Computed properties of Ga2Al2C3 (R-3m)

Ga2Al2C3 was modelled from Tl2Al2C3 (R-3m; itself made from Al4C3 by substitution) by replacing Tl by Ga.

How was it computed?
The geometry is from rev-vdW-DF2 (VASP, 520 eV cutoff) under symmetry constraints.

Computing times, on virtual CPUs of a shared server
Method | k-points | One run
rev-vdW-DF2 (VASP) | 11×11×11 | 2.8 min on 4 CPUs
One run is the wall time to compute the 7-atom cell from scratch, at fixed geometry with those k-points, plus any analysis of its bands, orbitals and charges, which differs between methods.

The formation energy's elemental references include diamond-cubic C.

What does the calculation predict?
Property | rev-vdW-DF2
Band gap (eV) | 0.37
Formation energy (eV/atom) | 0.162
Volume per atom (Å³) | 12.09
Harmonic-mean electron mass (m_e) | 0.301
Harmonic-mean hole mass (m_e) | 0.42

In rev-vdW-DF2 the gap is indirect; the valence edge is mainly C p; the conduction edge is mainly Al p, C s and Ga s.

What is known of its stability?
In rev-vdW-DF2 it is unstable against its elements.

Where are the atoms?
data_Ga2Al2C3
_symmetry_space_group_name_H-M 'R-3m'
_symmetry_Int_Tables_number 166
_cell_length_a 3.353
_cell_length_b 3.353
_cell_length_c 26.067
_cell_angle_alpha 90
_cell_angle_beta 90
_cell_angle_gamma 120
loop_
_atom_site_label
_atom_site_fract_x
_atom_site_fract_y
_atom_site_fract_z
C1 0 0 0.2204
C2 0 0 0
Al1 0 0 0.295
Ga1 0 0 0.1266

Al has 4 C at 1.95 to 2.18 Å; Ga has 3 C at 1.97 Å.